Relaxed structures: AuCu2AsS4

In AuCu2AsS4, one Au atom in 4 was replaced by Mg or Zn. All runs used one cell of 32 atoms, in which the atoms and the lattice relaxed.

Mg substituting for Au in AuCu2AsS4 (P-42m), 1 in 4, relaxed in PBE (VASP):
{"group": "I-42m", "cell": {"a": 10.976, "c": 10.761}, "sites": [["As", "8i", 0.2497, 0.2497, 0.0041], ["Au", "2b", 0, 0, 0.5], ["Au", "4c", 0, 0.5, 0], ["Cu", "16j", 0.0047, 0.2492, 0.2483], ["Mg", "2a", 0, 0, 0], ["S", "8i", 0.1259, 0.1259, 0.8646], ["S", "8i", 0.1304, 0.1304, 0.3706], ["S", "16j", 0.126, 0.3696, 0.6349]]}

Zn substituting for Au in AuCu2AsS4 (P-42m), 1 in 4, relaxed in PBE (VASP):
{"group": "I-42m", "cell": {"a": 10.933, "c": 10.755}, "sites": [["As", "8i", 0.2478, 0.2478, 0.0051], ["Au", "2b", 0, 0, 0.5], ["Au", "4c", 0, 0.5, 0], ["Cu", "16j", 0.0054, 0.2473, 0.2475], ["S", "8i", 0.1196, 0.1196, 0.8662], ["S", "8i", 0.1315, 0.1315, 0.3726], ["S", "16j", 0.1258, 0.3683, 0.6357], ["Zn", "2a", 0, 0, 0]]}
